Hexagonal Mg4IrAgGe2 from first principles

This crystal was derived from Mg4IrPdGe2 (P-6m2) by replacing Pd by Ag.

We optimised the atoms and lattice with plane-wave r2SCAN, keeping the symmetry. For comparison we relaxed it with PBEsol and the machine-learned potential MACE-MPA-0.

Computing times, on virtual CPUs of a shared AMD EPYC server
Method | k-points | One run
r2SCAN | 10×10×4 | 78 s on 1 CPU
PBEsol | 10×10×4 | 41 s on 1 CPU
r2SCAN+SOC | 10×10×4 | 94 s on 2 CPUs
HSE06 | 8×8×3 | 68 s on 4 CPUs
MACE-MPA-0 | n/a | under 1 s on 1 CPU
One run is the wall time to compute the 8-atom cell from scratch, at fixed geometry with those k-points, plus any analysis of its bands, orbitals and charges, which differs between methods.

The density of states is a broadened average over interpolated bands, and can be 20% or more from the value at the Fermi level itself.

The crystal is hexagonal (P-6m2). Its primitive cell in extended XYZ format, in Å:
8
Lattice="4.3876 0 0 -2.1938 3.7997 0 0 0 8.7083" pbc="T T T"
Mg 0 0 2.808
Mg 0 0 5.901
Mg 0 2.533 1.361
Mg 0 2.533 7.347
Ge 2.194 1.267 0
Ge 2.194 1.267 4.354
Ag 0 2.533 4.354
Ir 0 0 0

Formation energy (eV/atom): r2SCAN gives −0.262, PBEsol gives −0.270, MACE-MPA-0 gives −0.229
Volume per atom (Å³): r2SCAN gives 18.15, PBEsol gives 17.99, MACE-MPA-0 gives 18.54
Bulk modulus (GPa): PBEsol gives 85, MACE-MPA-0 gives 73
Density of states at E_F (states/eV per atom): r2SCAN gives 0.21, PBEsol gives 0.24
Shear modulus (GPa): PBEsol gives 47, MACE-MPA-0 gives 33
Debye temperature from elasticity (K): PBEsol gives 348, MACE-MPA-0 gives 293
Highest phonon at Γ (cm⁻¹): PBEsol gives 329, MACE-MPA-0 gives 319

It has no band gap in r2SCAN. It has none in HSE06 either.

At 0 K, PBEsol finds an imaginary vibration in a supercell of 256 atoms, which may only come from too few k-points.